Relaxed structures: Mg2CdZnS4

Films of Mg2CdZnS4 with (11-20) faces were cut to different thicknesses. Each has the bulk's composition, and bare surfaces. Indices refer to the conventional cell of the ordered crystal (P3m1). The in-plane lattice was held at the bulk's, and all atoms relaxed.

The (11-20) surface of Mg2CdZnS4 (P3m1), 4.0 Å film, relaxed in PBE (VASP):
16
Lattice="13.1188 0 0 0 6.9797 0 0 0 15.0149" pbc="T T F"
S 4.312 1.188 6.189
S 0.878 3.523 6.387
S 7.573 5.779 6.419
S 10.666 1.085 6.481
Mg 6.536 0.853 7.004
Mg 12.928 1.536 7.129
Cd 3.195 3.162 7.209
Zn 9.667 6.14 7.221
Zn 9.667 2.65 7.794
Cd 3.195 6.652 7.805
Mg 12.928 5.025 7.886
Mg 6.536 4.342 8.01
S 10.666 4.575 8.534
S 0.878 0.033 8.628
S 7.573 2.289 8.596
S 4.312 4.678 8.826

The (11-20) surface of Mg2CdZnS4 (P3m1), 6.0 Å film, relaxed in PBE (VASP):
24
Lattice="13.1188 0 0 0 6.9797 0 0 0 17.0297" pbc="T T F"
S 4.215 1.015 6.242
S 0.739 3.623 6.404
S 7.542 5.706 6.425
S 10.551 1.226 6.5
Mg 6.549 0.873 6.746
Mg 12.907 1.475 6.809
Cd 3.138 3.17 6.778
Zn 9.682 6.158 6.997
S 0.831 0.082 8.515
Cd 3.457 0.071 8.515
S 7.485 2.266 8.515
Zn 9.881 2.285 8.515
S 4.309 4.625 8.515
Mg 6.81 4.635 8.515
S 10.661 4.638 8.515
Mg 0.067 4.703 8.515
Zn 9.682 6.158 10.033
Mg 12.907 1.475 10.22
Mg 6.549 0.873 10.284
Cd 3.138 3.17 10.252
S 10.551 1.226 10.529
S 0.739 3.623 10.626
S 7.542 5.706 10.605
S 4.215 1.015 10.788

The (11-20) surface of Mg2CdZnS4 (P3m1), 8.1 Å film, relaxed in PBE (VASP):
32
Lattice="13.1188 0 0 0 6.9797 0 0 0 19.0446" pbc="T T F"
S 4.238 1.062 6.148
S 0.722 3.573 6.37
S 7.545 5.746 6.412
S 10.528 1.202 6.526
Mg 6.532 0.887 6.821
Mg 12.86 1.475 6.927
Cd 3.106 3.143 6.855
Zn 9.652 6.162 7.125
Cd 3.388 0.021 8.296
Mg 6.743 4.632 8.402
Mg 0.025 4.694 8.404
Zn 9.855 2.331 8.452
S 4.267 4.614 8.546
S 0.806 0.046 8.558
S 7.482 2.296 8.556
S 10.641 4.646 8.592
S 4.267 1.125 10.499
S 10.641 1.156 10.453
S 0.806 3.536 10.486
S 7.482 5.786 10.489
Mg 6.743 1.142 10.642
Mg 0.025 1.204 10.64
Zn 9.855 5.82 10.593
Cd 3.388 3.511 10.749
Zn 9.652 2.672 11.92
Mg 12.86 4.965 12.117
Mg 6.532 4.377 12.223
Cd 3.106 6.632 12.19
S 10.528 4.692 12.519
S 7.545 2.257 12.633
S 0.722 0.083 12.675
S 4.238 4.552 12.896

The (11-20) surface of Mg2CdZnS4 (P3m1), 10.1 Å film, relaxed in PBE (VASP):
40
Lattice="13.1188 0 0 0 6.9797 0 0 0 21.0595" pbc="T T F"
S 4.222 1.046 6.143
S 0.688 3.59 6.384
S 7.536 5.74 6.427
S 10.505 1.21 6.575
Mg 6.526 0.891 6.783
Cd 3.083 3.14 6.768
Mg 12.845 1.475 6.889
Zn 9.639 6.159 7.135
Cd 3.382 0.042 8.327
S 4.273 4.633 8.426
Mg 6.752 4.646 8.444
S 0.798 0.034 8.5
S 7.473 2.305 8.516
Zn 9.848 2.308 8.538
Mg 0.007 4.681 8.457
S 10.627 4.632 8.598
S 4.23 1.115 10.53
Mg 6.696 1.143 10.53
Mg 0.001 1.18 10.53
S 10.616 1.164 10.53
S 0.764 3.53 10.53
Cd 3.347 3.521 10.53
S 7.49 5.789 10.53
Zn 9.867 5.824 10.53
S 7.473 2.305 12.544
Zn 9.848 2.308 12.521
S 10.627 4.632 12.462
S 0.798 0.034 12.56
S 4.273 4.633 12.634
Mg 6.752 4.646 12.615
Mg 0.007 4.681 12.603
Cd 3.382 0.042 12.732
Zn 9.639 6.159 13.924
Mg 12.845 1.475 14.17
Mg 6.526 0.891 14.276
Cd 3.083 3.14 14.291
S 10.505 1.21 14.484
S 7.536 5.74 14.632
S 0.688 3.59 14.676
S 4.222 1.046 14.917
